Relaxed structures: MgAs2

Shear strain was applied to MgAs2 between [110] and [001]. The strain is the decrease of the right angle between them, in hundredths of a radian. Only the atoms relaxed in the strained cells.

MgAs2 (I4122), relaxed in rSCAN (VASP):
{"group": "I4_122", "cell": {"a": 7.938, "c": 4.599}, "sites": [["As", "8f", 0.0563, 0.25, 0.625], ["Mg", "4a", 0, 0, 0]]}

MgAs2 (I4122), +1.8% shear strain between [110] and [001], relaxed in r2SCAN (VASP):
{"group": "C2", "cell": {"a": 4.597, "b": 11.224, "c": 6.026, "beta": 111.39}, "sites": [["As", "4c", 0.0305, 0.5964, 0.3056], ["As", "4c", 0.219, 0.9027, 0.6932], ["Mg", "2a", 0, 0.0026, 0], ["Mg", "2b", 0, 0.2492, 0.5]]}

MgAs2 (I4122), +1.8% shear strain between [110] and [001], relaxed in PBEsol (VASP):
{"group": "C2", "cell": {"a": 4.602, "b": 11.116, "c": 5.977, "beta": 111.61}, "sites": [["As", "4c", 0.0291, 0.5978, 0.3025], ["As", "4c", 0.2202, 0.901, 0.6962], ["Mg", "2a", 0, 0.0032, 0], ["Mg", "2b", 0, 0.249, 0.5]]}

MgAs2 (I4122), +1.8% shear strain between [110] and [001], relaxed in rSCAN (VASP):
{"group": "C2", "cell": {"a": 4.598, "b": 11.227, "c": 6.028, "beta": 111.39}, "sites": [["As", "4c", 0.0303, 0.5964, 0.3056], ["As", "4c", 0.219, 0.9028, 0.6929], ["Mg", "2a", 0, 0.0024, 0], ["Mg", "2b", 0, 0.2491, 0.5]]}

MgAs2 (I4122), +3.6% shear strain between [110] and [001], relaxed in r2SCAN (VASP):
{"group": "C2", "cell": {"a": 4.598, "b": 11.224, "c": 5.988, "beta": 110.5}, "sites": [["As", "4c", 0.0324, 0.5961, 0.3047], ["As", "4c", 0.2161, 0.9023, 0.6924], ["Mg", "2a", 0, 0.005, 0], ["Mg", "2b", 0, 0.2482, 0.5]]}

MgAs2 (I4122), +3.6% shear strain between [110] and [001], relaxed in PBEsol (VASP):
{"group": "C2", "cell": {"a": 4.603, "b": 11.116, "c": 5.939, "beta": 110.72}, "sites": [["As", "4c", 0.0316, 0.5973, 0.3017], ["As", "4c", 0.2169, 0.9005, 0.6957], ["Mg", "2a", 0, 0.0065, 0], ["Mg", "2b", 0, 0.2481, 0.5]]}

MgAs2 (I4122), +3.6% shear strain between [110] and [001], relaxed in rSCAN (VASP):
{"group": "C2", "cell": {"a": 4.599, "b": 11.227, "c": 5.99, "beta": 110.5}, "sites": [["As", "4c", 0.0325, 0.596, 0.3048], ["As", "4c", 0.2161, 0.9024, 0.6923], ["Mg", "2a", 0, 0.0049, 0], ["Mg", "2b", 0, 0.2483, 0.5]]}

MgAs2 (I4122), +5.4% shear strain between [110] and [001], relaxed in r2SCAN (VASP):
{"group": "C2", "cell": {"a": 4.599, "b": 11.224, "c": 5.951, "beta": 109.6}, "sites": [["As", "4c", 0.0346, 0.5957, 0.3039], ["As", "4c", 0.2132, 0.9019, 0.6919], ["Mg", "2a", 0, 0.0075, 0], ["Mg", "2b", 0, 0.2474, 0.5]]}

MgAs2 (I4122), +5.4% shear strain between [110] and [001], relaxed in PBEsol (VASP):
{"group": "C2", "cell": {"a": 4.604, "b": 11.116, "c": 5.902, "beta": 109.83}, "sites": [["As", "4c", 0.0339, 0.5967, 0.3009], ["As", "4c", 0.2135, 0.8999, 0.6951], ["Mg", "2a", 0, 0.0096, 0], ["Mg", "2b", 0, 0.2472, 0.5]]}

MgAs2 (I4122), +5.4% shear strain between [110] and [001], relaxed in rSCAN (VASP):
{"group": "C2", "cell": {"a": 4.6, "b": 11.227, "c": 5.952, "beta": 109.6}, "sites": [["As", "4c", 0.0347, 0.5956, 0.304], ["As", "4c", 0.2132, 0.902, 0.6917], ["Mg", "2a", 0, 0.0074, 0], ["Mg", "2b", 0, 0.2474, 0.5]]}
